Crystal record: Hf4N2PSb (P-6m2)

Hf4N2PSb was built from Ti4N2PSb (P-6m2) by replacing Ti by Hf.

We optimised the atoms and lattice with plane-wave r2SCAN in our DFT code, keeping the symmetry. For comparison we relaxed it with PBEsol (our DFT code).

Computing times, on virtual CPUs of a shared AMD EPYC server
Method | k-points | One run
r2SCAN (our DFT code) | 14×14×3 | 1.8 min on 1 CPU
PBEsol (our DFT code) | 14×14×3 | 51 s on 1 CPU
r2SCAN+SOC (our DFT code) | 14×14×3 | 1.8 min on 2 CPUs
r2SCAN-L (VASP) | 14×14×3 | not given
HSE06 (our DFT code) | 11×11×3 | 61 s on 8 CPUs
HSE12s+SOC (our DFT code) | 11×11×3 | 4.1 min on 16 CPUs
One run is the wall time to compute the 8-atom cell from scratch, at fixed geometry with those k-points, plus any analysis of its bands, orbitals and charges, which differs between methods.

The formation energy's elemental references include orthorhombic P. The resistivity is only the part that phonons cause in a perfect, ordered crystal, by the Boltzmann equation with harmonic phonons and no thermal expansion. In tests, half of 74 compounds measured 1.1 to 2 times r2SCAN's value, or 1.2 to 2.1 times PBEsol's, in part from their defects. A quarter measured more, carbides often several times as much, and a few about a third less than was computed. Spin-orbit coupling is left out, and can matter with Hf: in tests with Ta, W, Re, Ir and Pt, leaving it out put the resistivity 4 to 36% low. The mean over directions is the inverse of the mean conductivity, and is near a polycrystal's value.

data_Hf4N2PSb
_symmetry_space_group_name_H-M 'P-6m2'
_symmetry_Int_Tables_number 187
_cell_length_a 3.401
_cell_length_b 3.401
_cell_length_c 12.509
_cell_angle_alpha 90
_cell_angle_beta 90
_cell_angle_gamma 120
loop_
_atom_site_label
_atom_site_fract_x
_atom_site_fract_y
_atom_site_fract_z
N1 0.3333 0.6667 0.2656
P1 0 0 0.5
Hf1 0.6667 0.3333 0.3607
Hf2 0 0 0.172
Sb1 0.6667 0.3333 0

Method | Formation energy (eV/atom) | Volume per atom (Å³) | Resistivity from phonons at 300 K (mean over directions), in μΩ cm | Bulk modulus (GPa)
r2SCAN | −1.314 | 15.66 | 46.7 | n/a
PBEsol | −1.329 | 15.31 | 33.4 | 187

It has no band gap in r2SCAN, and the states at the Fermi level are mainly Hf d. It has none in HSE06 or HSE12s+SOC either.

At 0 K, r2SCAN finds no imaginary vibration in a supercell of 400 atoms.